Relaxed structures: AgBiOTe

Films of AgBiOTe with (100) faces were cut to different thicknesses. Each has the bulk's composition, and bare surfaces. Indices refer to the conventional cell of the ordered crystal (P4/nmm). The in-plane lattice was held at the bulk's, and all atoms relaxed.

The (100) surface of AgBiOTe (P4/nmm), 4.1 Å film, relaxed in PBEsol (VASP):
8
Lattice="4.0633 0 0 0 9.9532 0 0 0 15.0318" pbc="T T F"
Te 0 3.04 6.319
O 2.032 9.762 6.565
Ag 2.032 4.875 6.663
Bi 0 8.627 7.012
Bi 2.032 1.327 8.02
Ag 0 5.078 8.369
O 0 0.191 8.467
Te 2.032 6.913 8.713

The (100) surface of AgBiOTe (P4/nmm), 6.1 Å film, relaxed in PBEsol (VASP):
12
Lattice="4.0633 0 0 0 9.9532 0 0 0 17.0636" pbc="T T F"
Te 0 2.961 6.223
Ag 2.032 4.706 6.732
Bi 0 8.97 6.736
O 2.032 9.951 6.722
O 0 0.179 8.532
Bi 2.032 1.528 8.532
Ag 0 4.641 8.532
Te 2.032 6.926 8.532
Ag 2.032 4.706 10.331
Bi 0 8.97 10.328
O 2.032 9.951 10.342
Te 0 2.961 10.841

The (100) surface of AgBiOTe (P4/nmm), 8.1 Å film, relaxed in PBEsol (VASP):
16
Lattice="4.0633 0 0 0 9.9532 0 0 0 19.0953" pbc="T T F"
Te 0 2.761 6.336
Ag 2.032 4.528 6.742
O 2.032 9.851 6.684
Bi 0 8.815 6.783
Te 2.032 6.833 8.199
Bi 2.032 1.3 8.349
Ag 0 4.669 8.591
O 0 9.943 8.577
O 2.032 0.01 10.519
Ag 2.032 5.284 10.505
Bi 0 8.653 10.746
Te 0 3.12 10.896
Bi 2.032 1.138 12.312
O 0 0.102 12.411
Ag 0 5.425 12.353
Te 2.032 7.192 12.759
